Relaxed structures: MnNiO3

Biaxial strain was applied to MnNiO3 in the (11-20) plane. Positive strain is tensile. The atoms and the rest of the lattice relaxed, so that the only stress is the imposed one.

MnNiO3 (R-3), -0.8% biaxial strain in the (11-20) plane, spin-polarized, relaxed in PBEsol (VASP):
{"group": "P-1", "cell": {"a": 4.818, "b": 4.818, "c": 5.212, "alpha": 62.68, "beta": 62.69, "gamma": 60.72}, "sites": [["Mn", "2i", 0.1531, 0.1536, 0.5411], ["Ni", "2i", 0.353, 0.3535, 0.9394], ["O", "2i", 0.0541, 0.7659, 0.74], ["O", "2i", 0.2331, 0.5606, 0.2611], ["O", "2i", 0.4417, 0.053, 0.7391]]}

MnNiO3 (R-3), -1.6% biaxial strain in the (11-20) plane, spin-polarized, relaxed in PBEsol (VASP):
{"group": "P-1", "cell": {"a": 4.797, "b": 4.797, "c": 5.17, "alpha": 62.81, "beta": 62.79, "gamma": 61.46}, "sites": [["Mn", "2i", 0.1539, 0.153, 0.542], ["Ni", "2i", 0.3537, 0.3526, 0.939], ["O", "2i", 0.0519, 0.4429, 0.7396], ["O", "2i", 0.235, 0.9458, 0.2587], ["O", "2i", 0.4383, 0.767, 0.739]]}

MnNiO3 (R-3), -2.4% biaxial strain in the (11-20) plane, spin-polarized, relaxed in PBEsol (VASP):
{"group": "P-1", "cell": {"a": 4.777, "b": 4.777, "c": 5.128, "alpha": 62.94, "beta": 62.89, "gamma": 62.21}, "sites": [["Mn", "2i", 0.1542, 0.1528, 0.5429], ["Ni", "2i", 0.3538, 0.3522, 0.9385], ["O", "2i", 0.0507, 0.4443, 0.74], ["O", "2i", 0.2359, 0.9456, 0.2575], ["O", "2i", 0.4372, 0.7672, 0.7391]]}

MnNiO3 (R-3), -2.4% biaxial strain in the (11-20) plane, other dimensions held, spin-polarized, relaxed in PBEsol (VASP):
{"group": "P-1", "cell": {"a": 4.752, "b": 4.752, "c": 5.128, "alpha": 62.76, "beta": 62.76, "gamma": 61.21}, "sites": [["Mn", "2i", 0.1526, 0.1534, 0.5429], ["Ni", "2i", 0.3522, 0.3532, 0.9407], ["O", "2i", 0.0552, 0.7636, 0.7421], ["O", "2i", 0.2343, 0.562, 0.2597], ["O", "2i", 0.4421, 0.0527, 0.7408]]}
